Relaxed structures: InTlBi2

Hydrostatic pressure was applied to InTlBi2. The atoms and the lattice relaxed at each pressure.

InTlBi2 (P3m1), at 1.5 GPa, relaxed in PBEsol (VASP):
{"group": "P3m1", "cell": {"a": 4.728, "c": 7.751}, "sites": [["Bi", "1a", 0, 0, 0.8791], ["Bi", "1c", "2/3", "1/3", 0.3712], ["In", "1c", "2/3", "1/3", 0.9986], ["Tl", "1a", 0, 0, 0.5011]]}

InTlBi2 (P3m1), at 3 GPa, relaxed in PBEsol (VASP):
{"group": "P3m1", "cell": {"a": 4.674, "c": 7.666}, "sites": [["Bi", "1a", 0, 0, 0.8791], ["Bi", "1c", "2/3", "1/3", 0.371], ["In", "1c", "2/3", "1/3", 0.9985], ["Tl", "1a", 0, 0, 0.5014]]}

InTlBi2 (P3m1), at 6 GPa, relaxed in PBEsol (VASP):
{"group": "P3m1", "cell": {"a": 4.585, "c": 7.532}, "sites": [["Bi", "1a", 0, 0, 0.879], ["Bi", "1c", "2/3", "1/3", 0.3705], ["In", "1c", "2/3", "1/3", 0.9985], ["Tl", "1a", 0, 0, 0.502]]}
